Relaxed structures: Hf2Cr3Al

In Hf2Cr3Al, one Al atom in 4 was replaced by Zn or Ge. All runs used one cell of 24 atoms, in which the atoms and the lattice relaxed.

Hf2Cr3Al (R-3m), relaxed in SOGGA (VASP):
{"group": "R-3m", "cell": {"a": 4.88, "c": 12.867}, "sites": [["Al", "3a", 0, 0, 0], ["Cr", "9d", 0, 0.5, 0.5], ["Hf", "6c", 0, 0, 0.3805]]}

Hf2Cr3Al (R-3m), relaxed in r2SCAN+SOC (our DFT code):
{"group": "R-3m", "cell": {"a": 4.922, "c": 12.984}, "sites": [["Al", "3a", 0, 0, 0], ["Cr", "9d", 0, 0.5, 0.5], ["Hf", "6c", 0, 0, 0.3809]]}

Hf2Cr3Al (R-3m), relaxed in HSE06 (our DFT code):
{"group": "R-3m", "cell": {"a": 4.896, "c": 13.104}, "sites": [["Al", "3a", 0, 0, 0], ["Cr", "9d", 0, 0.5, 0.5], ["Hf", "6c", 0, 0, 0.3838]]}

Zn substituting for Al in Hf2Cr3Al (R-3m), 1 in 4, relaxed in r2SCAN (our DFT code):
{"group": "R-3m", "cell": {"a": 9.826, "c": 12.991}, "sites": [["Al", "9e", 0, 0.5, 0], ["Cr", "18g", 0, 0.2519, 0.5], ["Cr", "18h", 0.0824, 0.1647, 0.1669], ["Hf", "6c", 0, 0, 0.3819], ["Hf", "18h", 0.0005, 0.5002, 0.6194], ["Zn", "3a", 0, 0, 0]]}

Zn substituting for Al in Hf2Cr3Al (R-3m), 1 in 4, relaxed in PBEsol (our DFT code):
{"group": "R-3m", "cell": {"a": 9.757, "c": 12.895}, "sites": [["Al", "9e", 0, 0.5, 0], ["Cr", "18g", 0, 0.2522, 0.5], ["Cr", "18h", 0.0825, 0.165, 0.1667], ["Hf", "6c", 0, 0, 0.3814], ["Hf", "18h", 0.0005, 0.5002, 0.6201], ["Zn", "3a", 0, 0, 0]]}

Zn substituting for Al in Hf2Cr3Al (R-3m), 1 in 4, relaxed in SOGGA (VASP):
{"group": "R-3m", "cell": {"a": 9.744, "c": 12.847}, "sites": [["Al", "9e", 0, 0.5, 0], ["Cr", "18g", 0, 0.2522, 0.5], ["Cr", "18h", 0.0825, 0.165, 0.1667], ["Hf", "6c", 0, 0, 0.3813], ["Hf", "18h", 0.0006, 0.5003, 0.6202], ["Zn", "3a", 0, 0, 0]]}

Zn substituting for Al in Hf2Cr3Al (R-3m), 1 in 4, relaxed in r2SCAN+SOC (our DFT code):
{"group": "R-3m", "cell": {"a": 9.825, "c": 12.975}, "sites": [["Al", "9e", 0, 0.5, 0], ["Cr", "18g", 0, 0.2519, 0.5], ["Cr", "18h", 0.0824, 0.1649, 0.1669], ["Hf", "6c", 0, 0, 0.3816], ["Hf", "18h", 0.0004, 0.5002, 0.6196], ["Zn", "3a", 0, 0, 0]]}

Zn substituting for Al in Hf2Cr3Al (R-3m), 1 in 4, relaxed in HSE06 (our DFT code):
{"group": "R-3m", "cell": {"a": 9.765, "c": 13.129}, "sites": [["Al", "9e", 0, 0.5, 0], ["Cr", "18g", 0, 0.2513, 0.5], ["Cr", "18h", 0.0825, 0.165, 0.1677], ["Hf", "6c", 0, 0, 0.3841], ["Hf", "18h", 0.0003, 0.5002, 0.6164], ["Zn", "3a", 0, 0, 0]]}

Ge substituting for Al in Hf2Cr3Al (R-3m), 1 in 4, relaxed in r2SCAN (our DFT code):
{"group": "R-3m", "cell": {"a": 9.856, "c": 12.91}, "sites": [["Al", "9e", 0, 0.5, 0], ["Cr", "18g", 0, 0.2502, 0.5], ["Cr", "18h", 0.084, 0.168, 0.1656], ["Ge", "3a", 0, 0, 0], ["Hf", "6c", 0, 0, 0.3802], ["Hf", "18h", 0.0002, 0.5001, 0.3809]]}

Ge substituting for Al in Hf2Cr3Al (R-3m), 1 in 4, relaxed in PBEsol (our DFT code):
{"group": "R-3m", "cell": {"a": 9.781, "c": 12.832}, "sites": [["Al", "9e", 0, 0.5, 0], ["Cr", "18g", 0, 0.25, 0.5], ["Cr", "18h", 0.0839, 0.1678, 0.1656], ["Ge", "3a", 0, 0, 0], ["Hf", "6c", 0, 0, 0.3797], ["Hf", "18h", 0.0001, 0.5, 0.6195]]}

Ge substituting for Al in Hf2Cr3Al (R-3m), 1 in 4, relaxed in SOGGA (VASP):
{"group": "R-3m", "cell": {"a": 9.767, "c": 12.785}, "sites": [["Al", "9e", 0, 0.5, 0], ["Cr", "18g", 0, 0.25, 0.5], ["Cr", "18h", 0.0838, 0.1677, 0.1655], ["Ge", "3a", 0, 0, 0], ["Hf", "6c", 0, 0, 0.3796], ["Hf", "18h", 0.0003, 0.5001, 0.6196]]}

Ge substituting for Al in Hf2Cr3Al (R-3m), 1 in 4, relaxed in r2SCAN+SOC (our DFT code):
{"group": "R-3m", "cell": {"a": 9.857, "c": 12.893}, "sites": [["Al", "9e", 0, 0.5, 0], ["Cr", "18g", 0, 0.2502, 0.5], ["Cr", "18h", 0.084, 0.168, 0.1656], ["Ge", "3a", 0, 0, 0], ["Hf", "6c", 0, 0, 0.3799], ["Hf", "18h", 0.0002, 0.5001, 0.3807]]}

Ge substituting for Al in Hf2Cr3Al (R-3m), 1 in 4, relaxed in HSE06 (our DFT code):
{"group": "R-3m", "cell": {"a": 9.808, "c": 12.997}, "sites": [["Al", "9e", 0, 0.5, 0], ["Cr", "18g", 0, 0.2501, 0.5], ["Cr", "18h", 0.0842, 0.1684, 0.1656], ["Ge", "3a", 0, 0, 0], ["Hf", "6c", 0, 0, 0.3828], ["Hf", "18h", 0.0003, 0.5001, 0.3833]]}
